Relaxed structures from a DFT study of interstitial Al in Si2CN4 (Aea2)

They can include metastable forms and reference structures, such as a clean host or a free molecule. Learned potentials proposed many of the starting structures, and made any amorphous part.

A periodic cell (AlC12N48Si24, charge +2, atomic moments summing to 0.4 μB), relaxed in r2SCAN:
85
Lattice="10.9346 0 0 5.4673 -6.963 -7.2743 5.4673 6.963 -7.2743" pbc="T T T"
C 16.34 -0.098 -14.284
C 10.875 0.056 -14.277
C 13.663 0.007 -11.967
N 13.51 1.205 -11.956
N 13.812 -1.19 -11.927
N 19.188 -1.247 -11.835
C 19.083 -0.048 -11.817
N 18.972 1.149 -11.719
Si 7.645 -4.206 -9.675
Si 13.14 -4.222 -9.721
Si 10.414 -2.906 -9.681
Si 15.837 -2.821 -9.68
N 11.115 1.047 -9.701
Si 11.465 2.754 -9.746
Si 16.903 2.797 -9.673
Si 8.736 4.1 -9.687
Si 14.165 4.092 -9.688
C 10.983 -0.114 -9.491
N 16.142 -1.193 -9.361
C 16.322 -0.001 -9.42
N 16.489 1.192 -9.4
N 10.876 -1.299 -9.102
N 11.606 -3.925 -8.953
N 8.877 -3.21 -8.953
N 12.979 3.042 -8.955
N 15.697 3.809 -8.951
N 17.071 -3.784 -8.945
N 14.321 -3.226 -8.947
N 7.494 3.153 -8.946
N 10.238 3.636 -8.938
Si 11.475 -4.314 -7.281
Si 5.955 -4.103 -7.268
Si 14.118 -2.889 -7.278
Si 8.718 -2.816 -7.306
Si 13.157 2.738 -7.26
Si 7.62 2.836 -7.27
Si 10.421 4.028 -7.27
Si 15.835 4.189 -7.272
C 13.537 -0.108 -7.052
C 8.256 0.016 -7.06
N 13.312 -1.334 -7.037
N 8.803 -1.1 -7.049
Al 10.954 -1.115 -7.008
N 7.859 1.134 -7.012
N 13.609 1.083 -7.005
N 10.833 5.663 -7.038
N 16.115 5.835 -7.025
N 10.897 -5.846 -6.922
N 5.628 -5.72 -6.919
N 10.351 -3.085 -6.596
N 12.983 -3.96 -6.52
N 7.487 -3.68 -6.525
N 15.666 -3.098 -6.537
N 11.623 3.03 -6.502
N 6.137 3.242 -6.517
N 8.9 3.702 -6.517
N 14.339 3.741 -6.512
Si 7.654 -4.134 -4.87
N 10.871 -1.201 -4.886
Si 5.982 2.844 -4.851
Si 8.725 4.138 -4.854
Si 13.143 -4.216 -4.817
Si 10.418 -2.873 -4.817
Si 4.904 -2.783 -4.846
Si 11.461 2.801 -4.799
Si 14.173 4.119 -4.834
N 5.26 -1.16 -4.573
C 5.407 0.037 -4.616
N 5.546 1.234 -4.608
C 10.955 -0.012 -4.549
N 11.063 1.161 -4.385
N 6.146 -3.765 -4.119
N 11.616 -3.82 -4.085
N 3.4 -3.189 -4.1
N 8.893 -3.181 -4.114
N 12.991 3.101 -4.082
N 7.507 3.163 -4.105
N 4.784 3.842 -4.088
N 10.243 3.792 -4.093
N 8.217 -1.281 -2.153
C 8.151 -0.077 -2.205
N 8.083 1.126 -2.205
N 2.981 -1.228 -2.099
C 2.754 -0.043 -2.121
N 2.528 1.142 -2.082

A periodic cell (AlC12N48Si24, charge +1), relaxed in r2SCAN:
85
Lattice="10.9346 0 0 5.4673 -6.963 -7.2743 5.4673 6.963 -7.2743" pbc="T T T"
C 16.458 0.03 -14.447
C 10.955 0.006 -14.345
N 13.675 1.172 -11.972
N 13.723 -1.238 -11.876
N 19.424 -1.227 -11.869
C 13.693 -0.033 -11.949
C 19.171 -0.047 -11.89
N 18.908 1.132 -11.856
Si 10.452 -2.949 -9.762
Si 11.502 2.632 -9.773
Si 8.758 4.139 -9.79
Si 13.197 -4.205 -9.743
Si 7.657 -4.139 -9.743
Si 15.873 -2.765 -9.732
Si 16.921 2.879 -9.73
Si 14.138 4.095 -9.73
N 10.875 -1.323 -9.507
N 16.179 -1.124 -9.458
C 10.925 -0.122 -9.486
C 16.385 0.065 -9.459
N 10.963 1.09 -9.4
N 16.586 1.256 -9.407
N 10.364 3.819 -9.071
N 11.661 -3.925 -8.976
N 17.103 -3.736 -8.99
N 8.933 -3.259 -8.99
N 14.376 -3.208 -8.976
N 13.006 3.011 -8.992
N 7.512 3.299 -8.989
N 15.693 3.878 -8.992
N 10.922 5.82 -7.591
Si 6.018 -4.126 -7.314
Si 11.494 -4.117 -7.277
Si 8.752 -2.802 -7.332
Si 14.225 -2.838 -7.293
Si 7.688 2.846 -7.326
Si 13.158 2.76 -7.286
Si 10.439 4.124 -7.336
Si 15.895 4.144 -7.282
C 8.271 0.038 -7.171
N 8.189 1.243 -7.169
N 5.653 -5.762 -7.085
N 8.387 -1.164 -7.149
N 13.781 -1.235 -7.031
C 13.623 -0.042 -7.004
N 5.322 5.774 -7.008
N 11.072 -5.778 -6.916
N 13.428 1.146 -6.916
N 7.543 -3.776 -6.575
N 13.018 -3.843 -6.554
N 15.749 -3.157 -6.555
N 10.273 -3.143 -6.559
N 6.18 3.14 -6.561
N 11.645 3.225 -6.553
N 8.923 3.848 -6.589
N 14.37 3.757 -6.567
Si 7.709 -4.19 -4.914
Si 13.144 -4.194 -4.872
Si 5.005 -2.827 -4.868
Si 10.405 -2.789 -4.871
Si 6.018 2.596 -4.895
Si 11.46 2.845 -4.875
Si 8.719 4.126 -4.877
Si 14.254 4.09 -4.879
N 5.716 0.959 -4.783
N 10.734 -1.159 -4.57
C 10.885 0.037 -4.639
N 11.023 1.235 -4.636
N 6.169 -3.96 -4.167
N 3.443 -3.225 -4.157
N 5.469 -1.348 -4.213
N 7.56 3.066 -4.15
N 11.63 -3.762 -4.137
N 8.882 -3.174 -4.133
N 12.989 3.163 -4.142
N 4.809 3.632 -4.144
N 10.265 3.854 -4.145
C 5.622 -0.003 -3.935
Al 5.593 -1.179 -2.356
C 2.848 0.01 -2.266
N 7.823 -1.316 -2.199
N 3.354 -1.116 -2.243
C 8.054 -0.087 -2.228
N 2.445 1.131 -2.22
N 8.183 1.099 -2.161

A periodic cell (AlC12N48Si24, charge +1), relaxed in r2SCAN:
85
Lattice="10.9346 0 0 5.4673 -6.963 -7.2743 5.4673 6.963 -7.2743" pbc="T T T"
C 10.983 0.018 -14.266
C 16.331 0.063 -14.192
N 13.694 -1.094 -11.925
C 19.044 -0.016 -11.857
C 13.829 0.09 -11.931
N 14.085 1.317 -11.9
N 19.459 -1.133 -11.835
N 18.519 1.104 -11.833
Al 16.299 1.189 -11.629
C 16.273 -0.02 -10.091
Si 7.632 -4.111 -9.696
Si 13.163 -4.128 -9.665
Si 10.416 -2.89 -9.677
Si 15.866 -2.668 -9.677
Si 11.485 2.75 -9.686
Si 8.733 4.14 -9.707
Si 14.173 4.206 -9.658
N 16.381 1.254 -9.618
Si 16.868 2.818 -9.626
N 10.892 -1.281 -9.44
N 16.216 -1.071 -9.352
C 10.996 -0.079 -9.446
N 11.109 1.124 -9.404
N 7.484 3.216 -8.959
N 10.25 3.75 -8.963
N 11.595 -3.919 -8.902
N 17.061 -3.738 -8.947
N 8.883 -3.174 -8.942
N 14.329 -3.092 -8.935
N 12.994 3.149 -8.945
N 15.709 3.89 -8.932
Si 6.008 -4.115 -7.277
Si 8.721 -2.752 -7.285
Si 14.21 -2.768 -7.255
Si 13.13 2.833 -7.253
Si 7.658 2.858 -7.283
Si 10.384 4.167 -7.307
Si 11.448 -4.119 -7.204
Si 15.873 4.182 -7.245
N 10.724 5.878 -7.189
C 8.225 0.064 -7.055
N 5.724 -5.758 -6.981
N 8.359 -1.133 -7.02
N 8.122 1.265 -7.019
N 13.796 -1.177 -6.871
C 13.626 0.016 -6.94
N 13.424 1.206 -6.925
N 5.32 5.792 -6.922
N 10.981 -5.723 -6.503
N 12.997 -3.8 -6.522
N 7.529 -3.74 -6.517
N 15.712 -3.188 -6.502
N 10.249 -3.078 -6.518
N 6.147 3.179 -6.513
N 11.617 3.283 -6.514
N 14.351 3.808 -6.51
N 8.861 3.88 -6.539
Si 7.751 -4.093 -4.854
Si 13.128 -4.147 -4.855
Si 4.973 -2.88 -4.831
Si 10.389 -2.662 -4.849
Si 6.006 2.766 -4.845
Si 11.421 2.932 -4.838
Si 14.225 4.132 -4.833
Si 8.686 4.191 -4.848
C 5.53 -0.076 -4.587
C 10.971 0.098 -4.585
N 5.723 1.115 -4.613
N 11.035 1.297 -4.592
N 5.347 -1.269 -4.492
N 10.923 -1.114 -4.514
N 11.522 -3.836 -4.158
N 6.197 -3.907 -4.109
N 3.437 -3.277 -4.089
N 8.875 -3.024 -4.089
N 7.495 3.217 -4.072
N 12.94 3.272 -4.089
N 4.771 3.701 -4.075
N 10.205 3.908 -4.105
C 2.733 0.014 -2.262
N 2.948 -1.176 -2.247
N 2.528 1.203 -2.228
N 8.172 1.233 -2.163
C 8.208 0.029 -2.136
N 8.239 -1.174 -2.036

A periodic cell (AlC12N48Si24, charge -1), relaxed in r2SCAN:
85
Lattice="10.9346 0 0 5.4673 -6.963 -7.2743 5.4673 6.963 -7.2743" pbc="T T T"
C 10.921 0.017 -14.309
C 16.39 0.046 -14.317
N 19.337 -1.123 -11.893
C 13.588 0.042 -11.878
C 19.148 0.067 -11.911
N 13.404 1.235 -11.857
N 18.958 1.256 -11.871
N 13.766 -1.152 -11.83
Si 7.675 -4.184 -9.747
Si 13.119 -4.12 -9.719
Si 10.375 -2.775 -9.721
Si 15.881 -2.806 -9.71
Si 11.423 2.891 -9.738
Si 16.932 2.868 -9.715
Si 14.181 4.167 -9.711
Si 8.71 4.295 -9.705
N 11.046 1.249 -9.556
C 16.454 0.018 -9.479
C 10.887 0.054 -9.527
N 16.636 1.212 -9.476
N 16.278 -1.178 -9.437
N 10.729 -1.14 -9.447
N 17.08 -3.827 -8.975
N 11.609 -3.731 -8.964
N 8.865 -3.161 -8.975
N 14.351 -3.156 -8.978
N 12.949 3.207 -8.972
N 7.477 3.321 -8.955
N 10.219 3.832 -8.954
N 15.684 3.787 -8.955
Si 5.966 -4.136 -7.283
Si 11.451 -4.091 -7.288
Si 8.704 -2.776 -7.308
Si 14.189 -2.777 -7.307
Si 7.659 2.864 -7.299
Si 13.107 2.863 -7.291
Si 10.372 4.195 -7.286
Si 15.871 4.157 -7.277
N 8.165 1.259 -7.168
N 13.75 -1.157 -7.111
N 8.37 -1.143 -7.073
C 13.619 0.04 -7.089
C 8.226 0.054 -7.114
N 11.072 -5.72 -7.032
N 13.468 1.235 -7.011
N 5.312 5.782 -6.998
N 10.786 5.812 -6.993
N 5.536 -5.741 -6.943
N 15.708 -3.099 -6.558
N 7.493 -3.756 -6.55
N 12.97 -3.737 -6.541
N 10.224 -3.133 -6.545
N 6.13 3.14 -6.529
N 11.591 3.221 -6.547
N 14.335 3.825 -6.545
N 8.855 3.854 -6.53
C 5.846 0.009 -5.061
Si 7.626 -4.083 -4.866
Si 13.136 -4.075 -4.855
Si 10.38 -2.77 -4.869
Si 4.9 -2.652 -4.88
Si 11.444 2.876 -4.87
Si 8.688 4.185 -4.851
Si 14.19 4.2 -4.869
Si 5.946 2.756 -4.839
N 10.73 -1.138 -4.619
N 5.006 -0.971 -4.598
C 10.906 0.054 -4.632
N 11.078 1.247 -4.607
N 5.41 1.177 -4.445
N 11.605 -3.731 -4.12
N 6.133 -3.64 -4.123
N 8.874 -3.153 -4.114
N 3.402 -3.108 -4.109
N 7.491 3.173 -4.122
N 12.947 3.269 -4.129
N 4.765 3.826 -4.12
N 10.22 3.837 -4.118
Al 4.122 0.217 -3.419
N 2.761 1.167 -2.479
N 3.164 -0.977 -2.286
N 8.352 -1.167 -2.171
C 8.183 0.026 -2.19
N 8.003 1.217 -2.135
C 2.228 -0.014 -1.995

A periodic cell (AlC12N48Si24, charge -3), relaxed in r2SCAN:
85
Lattice="10.9346 0 0 5.4673 -6.963 -7.2743 5.4673 6.963 -7.2743" pbc="T T T"
C 11.008 -0.019 -14.28
C 16.422 0.045 -14.308
N 18.918 1.122 -11.968
N 19.373 -1.234 -11.851
C 19.148 -0.057 -11.936
C 13.775 0.057 -11.868
N 13.963 -1.135 -11.836
N 13.595 1.251 -11.835
Si 8.624 4.205 -9.76
Si 7.694 -4.309 -9.736
Si 13.197 -4.202 -9.703
Si 15.917 -2.861 -9.699
Si 10.408 -2.841 -9.703
Si 16.973 2.796 -9.668
Si 11.461 2.889 -9.696
Si 14.229 4.299 -9.688
N 10.725 -1.161 -9.528
N 16.324 -1.229 -9.512
C 10.892 0.036 -9.506
C 16.448 -0.031 -9.484
N 11.075 1.236 -9.458
N 16.538 1.17 -9.422
N 14.391 -3.147 -8.952
N 12.992 3.238 -8.962
N 10.224 3.894 -8.982
N 17.129 -3.822 -8.944
N 11.676 -3.729 -8.947
N 8.926 -3.305 -8.942
N 7.563 3.092 -8.923
N 15.743 3.773 -8.947
Si 6.075 -4.153 -7.267
Si 11.481 -4.094 -7.277
Si 14.245 -2.831 -7.281
Si 8.762 -2.683 -7.293
N 8.343 -1.067 -7.289
Si 13.137 2.84 -7.3
Si 15.915 4.12 -7.28
Si 10.406 4.189 -7.285
Si 7.749 2.68 -7.226
C 13.696 0 -7.057
N 13.5 1.19 -7.071
N 5.736 -5.791 -6.951
N 11.029 -5.713 -6.999
N 13.891 -1.189 -6.988
N 5.36 5.751 -6.971
N 10.864 5.802 -6.977
N 8.195 1.205 -6.662
N 13.014 -3.777 -6.526
N 7.575 -3.739 -6.52
N 15.761 -3.2 -6.534
N 10.324 -3.061 -6.497
N 6.182 3.135 -6.533
N 11.607 3.141 -6.527
N 14.384 3.757 -6.531
N 8.888 3.874 -6.548
C 8.536 -0.07 -6.438
Si 13.166 -4.191 -4.864
Si 4.962 -2.844 -4.854
Si 6.056 2.803 -4.858
Si 14.234 4.099 -4.854
Si 8.766 4.17 -4.862
Si 7.755 -4.073 -4.847
Si 10.52 -2.747 -4.785
Si 11.493 2.741 -4.823
N 5.225 -1.192 -4.603
C 5.472 -0.01 -4.602
Al 9.377 0.093 -4.639
N 5.696 1.172 -4.553
N 11.088 1.099 -4.444
N 10.879 -1.126 -4.339
N 11.666 -3.846 -4.091
N 6.224 -3.744 -4.1
N 3.497 -3.323 -4.113
N 8.959 -3.099 -4.105
N 13.002 3.177 -4.124
N 7.529 3.257 -4.1
N 4.81 3.743 -4.108
N 10.264 3.733 -4.104
C 11.641 -0.064 -4.006
C 12.889 -0.121 -2.968
C 8.469 0.079 -2.767
N 2.364 -1.331 -2.692
N 2.396 1.003 -2.44
N 8.079 1.187 -2.157
N 8.422 -1.083 -2.114

A periodic cell (AlC12N48Si24, charge +3), relaxed in r2SCAN:
85
Lattice="10.9346 0 0 5.4673 -6.963 -7.2743 5.4673 6.963 -7.2743" pbc="T T T"
C 16.509 -0.014 -14.435
C 10.912 0.058 -14.331
N 13.625 1.163 -11.953
N 13.699 -1.246 -11.871
C 13.662 -0.042 -11.938
N 19.434 -1.216 -11.817
C 19.193 -0.033 -11.841
N 18.954 1.151 -11.807
Si 11.513 2.568 -9.758
Si 8.751 4.163 -9.774
Si 13.194 -4.182 -9.732
Si 7.652 -4.127 -9.735
Si 10.447 -2.969 -9.739
Si 15.878 -2.743 -9.727
Si 16.902 2.893 -9.729
Si 14.123 4.068 -9.745
N 10.918 -1.364 -9.494
C 10.945 -0.165 -9.477
N 16.17 -1.103 -9.448
C 16.376 0.087 -9.437
N 10.963 1.048 -9.398
N 16.575 1.28 -9.362
N 10.37 3.777 -9.064
N 11.65 -3.976 -8.974
N 17.103 -3.725 -8.984
N 8.932 -3.266 -8.979
N 14.377 -3.212 -8.966
N 12.996 3.004 -8.979
N 7.497 3.351 -8.988
N 15.671 3.913 -9.002
N 10.989 5.766 -7.575
Si 6.02 -4.1 -7.312
Si 11.498 -4.141 -7.261
Si 8.76 -2.794 -7.325
Si 14.209 -2.829 -7.285
Si 13.167 2.752 -7.267
Si 7.685 2.867 -7.339
Si 10.446 4.08 -7.294
Si 15.858 4.208 -7.301
N 8.411 -1.148 -7.15
C 8.263 0.05 -7.184
N 8.119 1.252 -7.171
N 5.601 -5.71 -7.047
N 13.759 -1.237 -7.006
C 13.631 -0.04 -6.989
N 5.278 5.826 -7.015
N 11.11 -5.822 -6.91
N 13.495 1.154 -6.891
N 7.536 -3.753 -6.566
N 10.275 -3.166 -6.557
N 6.171 3.209 -6.59
N 8.921 3.844 -6.583
N 14.354 3.788 -6.563
N 13.026 -3.859 -6.545
N 15.761 -3.095 -6.54
N 11.642 3.174 -6.536
Si 7.715 -4.198 -4.92
Si 13.135 -4.199 -4.859
Si 4.978 -2.912 -4.86
Si 10.404 -2.792 -4.872
N 5.735 1.041 -4.854
Si 6.038 2.776 -4.944
Si 8.733 4.139 -4.873
Si 14.228 4.11 -4.872
Si 11.456 2.823 -4.849
N 10.718 -1.167 -4.563
C 5.6 -0.106 -4.597
C 10.877 0.029 -4.608
N 11.015 1.226 -4.572
N 5.499 -1.298 -4.193
N 6.174 -3.93 -4.137
N 11.626 -3.766 -4.133
N 3.434 -3.187 -4.146
N 8.876 -3.184 -4.138
N 7.55 3.072 -4.149
N 12.987 3.164 -4.132
N 4.792 3.613 -4.13
N 10.264 3.856 -4.136
N 7.691 -1.332 -2.268
N 3.557 -1.07 -2.256
C 7.988 -0.103 -2.275
C 2.972 0.039 -2.263
Al 5.664 -1.463 -2.239
N 2.495 1.125 -2.224
N 8.117 1.075 -2.229

A periodic cell (AlC12N48Si24, atomic moments summing to 0.7 μB), relaxed in r2SCAN:
85
Lattice="10.9346 0 0 5.4673 -6.963 -7.2743 5.4673 6.963 -7.2743" pbc="T T T"
C 10.926 0.018 -14.313
C 16.381 0.05 -14.321
N 19.341 -1.116 -11.886
C 13.588 0.039 -11.872
C 19.154 0.074 -11.905
N 13.404 1.231 -11.852
N 18.97 1.264 -11.864
N 13.764 -1.155 -11.828
Si 7.666 -4.136 -9.748
Si 13.119 -4.119 -9.713
Si 10.381 -2.765 -9.717
Si 15.874 -2.799 -9.714
Si 11.429 2.886 -9.731
Si 16.922 2.861 -9.72
Si 8.714 4.242 -9.707
Si 14.177 4.164 -9.713
C 16.456 0.016 -9.476
C 10.881 0.059 -9.52
N 16.638 1.21 -9.467
N 11.035 1.254 -9.547
N 16.282 -1.179 -9.43
N 10.723 -1.135 -9.44
N 17.077 -3.824 -8.982
N 11.603 -3.737 -8.971
N 8.869 -3.157 -8.973
N 14.348 -3.153 -8.978
N 12.949 3.203 -8.968
N 7.474 3.31 -8.953
N 10.223 3.841 -8.956
N 15.683 3.791 -8.962
Si 5.972 -4.133 -7.289
Si 11.444 -4.088 -7.291
Si 8.7 -2.779 -7.302
Si 14.182 -2.779 -7.309
Si 7.659 2.866 -7.292
Si 13.114 2.862 -7.288
Si 10.376 4.193 -7.281
Si 15.864 4.159 -7.287
N 13.77 -1.155 -7.088
C 8.209 0.047 -7.11
C 13.632 0.041 -7.077
N 8.127 1.251 -7.14
N 5.555 -5.742 -6.968
N 11.054 -5.715 -7.041
N 8.324 -1.153 -7.049
N 13.489 1.237 -6.995
N 5.343 5.779 -7.027
N 10.773 5.816 -7.006
N 7.495 -3.768 -6.551
N 15.708 -3.106 -6.561
N 12.964 -3.742 -6.546
N 10.223 -3.119 -6.548
N 6.125 3.147 -6.532
N 11.594 3.216 -6.548
N 14.334 3.841 -6.547
N 8.855 3.856 -6.532
C 5.74 0.02 -5.044
Si 7.638 -4.091 -4.867
Si 13.129 -4.079 -4.865
Si 10.383 -2.772 -4.868
Si 4.902 -2.71 -4.886
Si 11.44 2.875 -4.871
Si 8.69 4.187 -4.851
Si 14.184 4.213 -4.873
Si 5.955 2.806 -4.846
N 10.743 -1.142 -4.604
N 5.029 -1.006 -4.588
C 10.914 0.051 -4.627
N 11.093 1.243 -4.592
N 5.438 1.189 -4.453
N 6.138 -3.654 -4.12
N 11.606 -3.738 -4.121
N 3.399 -3.103 -4.114
N 8.873 -3.144 -4.118
N 7.489 3.172 -4.121
N 12.949 3.268 -4.131
N 4.757 3.826 -4.117
N 10.219 3.837 -4.12
Al 4.138 0.227 -3.417
N 2.751 1.184 -2.495
N 3.148 -1.003 -2.312
N 8.346 -1.169 -2.176
C 8.179 0.024 -2.192
N 7.995 1.216 -2.145
C 2.332 0.004 -2.021

A periodic cell (AlC12N48Si24, charge +2, atomic moments summing to 0.5 μB), relaxed in r2SCAN:
85
Lattice="10.9346 0 0 5.4673 -6.963 -7.2743 5.4673 6.963 -7.2743" pbc="T T T"
C 16.476 0.014 -14.439
C 10.944 0.024 -14.341
N 13.664 1.165 -11.964
N 13.701 -1.246 -11.869
C 13.678 -0.041 -11.942
C 19.185 -0.038 -11.869
N 19.436 -1.218 -11.847
N 18.929 1.144 -11.836
Si 10.448 -2.956 -9.752
Si 11.5 2.607 -9.759
Si 8.75 4.147 -9.783
Si 13.198 -4.197 -9.733
Si 7.66 -4.136 -9.74
Si 15.88 -2.753 -9.73
Si 16.909 2.891 -9.733
Si 14.127 4.08 -9.735
N 10.888 -1.337 -9.502
N 16.176 -1.111 -9.454
C 10.927 -0.137 -9.478
C 16.38 0.079 -9.45
N 10.954 1.075 -9.389
N 16.58 1.272 -9.387
N 10.374 3.83 -9.075
N 11.656 -3.942 -8.979
N 17.107 -3.734 -8.992
N 8.933 -3.261 -8.985
N 14.379 -3.207 -8.974
N 12.998 3.003 -8.985
N 7.502 3.321 -8.984
N 15.682 3.901 -8.998
N 10.947 5.8 -7.581
Si 6.023 -4.119 -7.318
Si 11.49 -4.126 -7.274
Si 8.754 -2.801 -7.33
Si 14.214 -2.84 -7.29
Si 13.164 2.757 -7.276
Si 7.691 2.856 -7.327
Si 10.446 4.109 -7.318
Si 15.88 4.171 -7.292
N 8.384 -1.16 -7.155
C 8.263 0.041 -7.183
N 8.158 1.246 -7.173
N 5.635 -5.743 -7.079
N 13.785 -1.236 -7.02
C 13.629 -0.042 -6.996
N 5.316 5.792 -7.004
N 11.088 -5.794 -6.91
N 13.452 1.148 -6.9
N 13.014 -3.851 -6.55
N 7.542 -3.773 -6.572
N 10.275 -3.144 -6.559
N 15.753 -3.138 -6.556
N 6.172 3.16 -6.572
N 8.925 3.85 -6.585
N 14.366 3.774 -6.565
N 11.646 3.206 -6.548
Si 7.717 -4.197 -4.917
Si 13.143 -4.192 -4.867
Si 4.996 -2.889 -4.875
Si 10.403 -2.786 -4.871
Si 6.027 2.682 -4.914
Si 11.457 2.841 -4.867
Si 8.721 4.13 -4.875
Si 14.237 4.1 -4.876
N 5.715 0.999 -4.809
N 10.724 -1.157 -4.562
C 10.877 0.039 -4.626
N 11.014 1.237 -4.613
N 6.173 -3.962 -4.152
N 3.445 -3.206 -4.152
N 5.496 -1.359 -4.202
C 5.623 -0.061 -4.183
N 11.63 -3.763 -4.139
N 8.877 -3.174 -4.135
N 7.554 3.064 -4.146
N 12.985 3.164 -4.135
N 4.801 3.627 -4.14
N 10.262 3.86 -4.142
Al 5.633 -1.286 -2.303
N 3.461 -1.095 -2.258
C 2.908 0.019 -2.273
N 7.747 -1.328 -2.229
C 8.013 -0.097 -2.248
N 2.468 1.123 -2.23
N 8.158 1.084 -2.191

A periodic cell (AlC12N48Si24, charge -5), relaxed in r2SCAN:
85
Lattice="10.9346 0 0 5.4673 -6.963 -7.2743 5.4673 6.963 -7.2743" pbc="T T T"
C 10.996 -0.008 -14.306
C 16.415 0.032 -14.32
C 19.187 -0.043 -11.964
N 18.953 1.135 -12
N 19.425 -1.218 -11.875
N 13.894 -1.15 -11.871
C 13.723 0.045 -11.9
N 13.548 1.24 -11.859
Si 7.711 -4.338 -9.742
Si 13.189 -4.226 -9.707
Si 15.909 -2.861 -9.727
Si 10.397 -2.847 -9.703
Si 16.991 2.801 -9.679
Si 11.468 2.897 -9.7
Si 8.589 4.254 -9.736
Si 14.251 4.298 -9.713
N 10.751 -1.166 -9.54
N 16.255 -1.212 -9.531
C 10.917 0.031 -9.523
C 16.393 -0.015 -9.5
N 11.103 1.229 -9.485
N 16.488 1.184 -9.431
N 17.131 -3.768 -8.954
N 11.67 -3.735 -8.955
N 14.385 -3.164 -8.966
N 13.01 3.224 -8.981
N 15.753 3.766 -8.95
N 10.228 3.871 -8.987
N 8.916 -3.253 -8.941
N 7.589 3.009 -8.94
Si 6.077 -4.14 -7.297
Si 11.476 -4.105 -7.284
Si 14.242 -2.834 -7.296
Si 8.777 -2.677 -7.275
Si 13.133 2.848 -7.31
Si 15.919 4.131 -7.293
Si 10.405 4.171 -7.299
N 8.378 -1.068 -7.165
Si 7.742 2.658 -7.237
C 13.691 0.003 -7.067
N 13.501 1.193 -7.089
N 5.712 -5.778 -6.981
N 11.05 -5.729 -7.004
N 13.896 -1.187 -7.032
N 5.341 5.764 -6.967
N 10.839 5.793 -6.98
N 8.14 1.195 -6.65
N 8.889 3.85 -6.56
N 13.011 -3.774 -6.536
N 7.566 -3.734 -6.529
N 15.754 -3.199 -6.542
N 10.317 -3.107 -6.509
N 6.182 3.153 -6.536
N 11.617 3.158 -6.545
N 14.39 3.755 -6.539
C 8.562 -0.036 -6.339
Si 13.164 -4.173 -4.865
Si 7.748 -4.067 -4.86
Si 4.945 -2.841 -4.859
Si 6.055 2.805 -4.866
Si 14.227 4.092 -4.857
Si 8.766 4.156 -4.88
Si 10.547 -2.699 -4.794
Si 11.486 2.691 -4.823
N 5.233 -1.189 -4.629
C 5.464 -0.006 -4.622
N 5.68 1.178 -4.576
Al 9.514 0.079 -4.528
N 11.079 1.143 -4.354
N 10.91 -1.163 -4.322
N 11.661 -3.873 -4.104
N 6.215 -3.737 -4.107
N 3.483 -3.297 -4.118
N 8.962 -3.125 -4.12
N 7.532 3.243 -4.104
N 12.988 3.21 -4.132
N 4.812 3.746 -4.112
N 10.267 3.774 -4.136
C 11.81 -0.073 -3.93
C 12.825 -0.111 -2.944
C 8.463 0.06 -2.741
N 2.327 -1.329 -2.459
N 2.482 1.029 -2.397
N 8.392 -1.104 -2.081
N 8.033 1.162 -2.126

A periodic cell (AlC12N48Si24, charge -4, atomic moments summing to 0.6 μB), relaxed in r2SCAN:
85
Lattice="10.9346 0 0 5.4673 -6.963 -7.2743 5.4673 6.963 -7.2743" pbc="T T T"
C 11.002 -0.014 -14.292
C 16.42 0.038 -14.318
C 19.169 -0.05 -11.952
N 18.94 1.129 -11.987
N 19.399 -1.227 -11.864
N 13.933 -1.14 -11.852
C 13.752 0.053 -11.883
N 13.573 1.247 -11.848
Si 8.605 4.226 -9.75
Si 7.694 -4.322 -9.739
Si 13.193 -4.216 -9.706
Si 15.912 -2.864 -9.717
Si 10.402 -2.842 -9.702
Si 16.977 2.796 -9.676
Si 11.463 2.896 -9.699
Si 14.239 4.299 -9.703
N 10.732 -1.16 -9.535
N 16.297 -1.225 -9.52
C 10.9 0.037 -9.515
C 16.424 -0.027 -9.49
N 11.087 1.236 -9.47
N 16.515 1.173 -9.425
N 11.674 -3.729 -8.952
N 14.388 -3.155 -8.959
N 12.999 3.231 -8.971
N 10.222 3.885 -8.986
N 17.126 -3.801 -8.949
N 8.918 -3.28 -8.946
N 7.57 3.056 -8.93
N 15.745 3.767 -8.948
Si 6.075 -4.146 -7.281
Si 11.475 -4.097 -7.282
Si 14.243 -2.832 -7.289
Si 8.768 -2.682 -7.284
Si 13.131 2.845 -7.305
Si 15.914 4.124 -7.286
Si 10.406 4.18 -7.292
N 8.363 -1.068 -7.215
Si 7.744 2.669 -7.229
C 13.694 0.003 -7.066
N 13.501 1.193 -7.084
N 5.723 -5.785 -6.964
N 11.04 -5.721 -7.008
N 13.895 -1.187 -7.011
N 5.354 5.756 -6.972
N 10.853 5.797 -6.982
N 8.169 1.201 -6.656
N 8.886 3.866 -6.556
N 13.01 -3.774 -6.533
N 7.569 -3.738 -6.523
N 15.756 -3.2 -6.538
N 10.318 -3.086 -6.503
N 6.18 3.143 -6.535
N 11.609 3.147 -6.536
N 14.385 3.756 -6.535
C 8.553 -0.05 -6.378
Si 13.164 -4.182 -4.866
Si 7.753 -4.068 -4.852
Si 4.953 -2.842 -4.856
Si 6.054 2.806 -4.862
Si 14.228 4.095 -4.857
Si 8.765 4.164 -4.871
Si 10.539 -2.714 -4.79
Si 11.487 2.705 -4.823
N 5.229 -1.189 -4.617
C 5.469 -0.007 -4.611
Al 9.463 0.083 -4.572
N 5.688 1.176 -4.563
N 11.086 1.122 -4.391
N 10.9 -1.149 -4.328
N 11.663 -3.863 -4.098
N 6.218 -3.741 -4.105
N 3.488 -3.308 -4.116
N 8.963 -3.109 -4.115
N 12.995 3.191 -4.127
N 7.528 3.253 -4.102
N 4.808 3.744 -4.108
N 10.265 3.753 -4.123
C 11.74 -0.072 -3.963
C 12.854 -0.116 -2.951
C 8.466 0.069 -2.755
N 2.357 -1.325 -2.582
N 2.433 1.013 -2.42
N 8.407 -1.093 -2.095
N 8.054 1.174 -2.141
